Relaxed structures: Co2Cu2Ni

The Cu and Co atoms of Co2Cu2Ni were arranged in different patterns on the sites that they share. All patterns used one cell of 10 atoms with 8 of these sites, and the atoms and the lattice relaxed.

Co2Cu2Ni (P-1), spin-polarized, relaxed in PBEsol:
{"group": "P-1", "cell": {"a": 3.491, "b": 4.262, "c": 4.332, "alpha": 79.65, "beta": 66.24, "gamma": 65.85}, "sites": [["Co", "2i", 0.1991, 0.1906, 0.4113], ["Cu", "2i", 0.3979, 0.4013, 0.803], ["Ni", "1a", 0, 0, 0]]}

Co2Cu2Ni (P-1), spin-polarized, relaxed in r2SCAN:
{"group": "P-1", "cell": {"a": 3.546, "b": 4.261, "c": 4.387, "alpha": 78.19, "beta": 66.23, "gamma": 65.44}, "sites": [["Co", "2i", 0.2004, 0.1868, 0.4124], ["Cu", "2i", 0.3963, 0.4035, 0.8038], ["Ni", "1a", 0, 0, 0]]}

Co2Cu2Ni (P1), spin-polarized, relaxed in PBEsol:
10
Lattice="-2.7459 -2.8592 -1.7455 2.7444 -2.7448 -1.7486 -2.7498 -2.8602 5.2443" pbc="T T T"
Co 0.512 -3.946 -1.747
Ni 0 -5.594 0.001
Cu -3.294 -4.544 0.002
Co -1.069 -3.372 0.001
Cu 1.095 -2.217 0
Cu -1.653 -5.076 1.749
Co 0.51 -3.947 1.747
Ni -2.748 -8.454 1.751
Co -3.817 -6.231 1.751
Cu -3.296 -4.544 3.497

Co2Cu2Ni (P1), spin-polarized, relaxed in r2SCAN:
10
Lattice="-2.7068 -2.9821 -1.8248 2.5961 -2.7618 -1.8216 -2.7025 -2.9776 5.4606" pbc="T T T"
Co 0.435 -4.024 -1.824
Ni -0.109 -5.736 -0.003
Cu -3.265 -4.711 -0.005
Co -1.104 -3.485 -0.003
Cu 1.011 -2.251 -0.001
Ni -2.814 -8.716 1.814
Co -3.808 -6.464 1.815
Cu -1.694 -5.231 1.817
Co 0.437 -4.022 1.819
Cu -3.262 -4.709 3.638

Co2Cu2Ni (P-1), P-1 order with 61% unlike pairs, spin-polarized, relaxed in r2SCAN:
{"group": "P-1", "cell": {"a": 4.368, "b": 4.409, "c": 6.474, "alpha": 107.91, "beta": 105.31, "gamma": 98.73}, "sites": [["Co", "2i", 0.2454, 0.4005, 0.0439], ["Co", "2i", 0.2572, 0.1969, 0.6547], ["Cu", "2i", 0.2485, 0.5959, 0.449], ["Cu", "2i", 0.2509, 0.8014, 0.8504], ["Ni", "2i", 0.2493, 0.998, 0.2514]]}

Co2Cu2Ni (P-1), P-1 order with 50% unlike pairs, spin-polarized, relaxed in PBEsol:
{"group": "P-1", "cell": {"a": 4.257, "b": 4.334, "c": 6.52, "alpha": 71.3, "beta": 71.06, "gamma": 80.52}, "sites": [["Co", "2i", 0.2028, 0.0002, 0.6], ["Co", "2i", 0.3985, 0.9952, 0.2059], ["Cu", "2i", 0.0993, 0.4992, 0.3006], ["Cu", "2i", 0.301, 0.4993, 0.8996], ["Ni", "1a", 0, 0, 0], ["Ni", "1h", 0.5, 0.5, 0.5]]}

Co2Cu2Ni (P-1), P-1 order with 50% unlike pairs, spin-polarized, relaxed in r2SCAN:
{"group": "P-1", "cell": {"a": 4.286, "b": 4.401, "c": 6.547, "alpha": 71.67, "beta": 71.07, "gamma": 80.47}, "sites": [["Co", "2i", 0.2043, 0.0003, 0.5986], ["Co", "2i", 0.3996, 0.9944, 0.2042], ["Cu", "2i", 0.0999, 0.4996, 0.3002], ["Cu", "2i", 0.2997, 0.5004, 0.9], ["Ni", "1a", 0, 0, 0], ["Ni", "1h", 0.5, 0.5, 0.5]]}
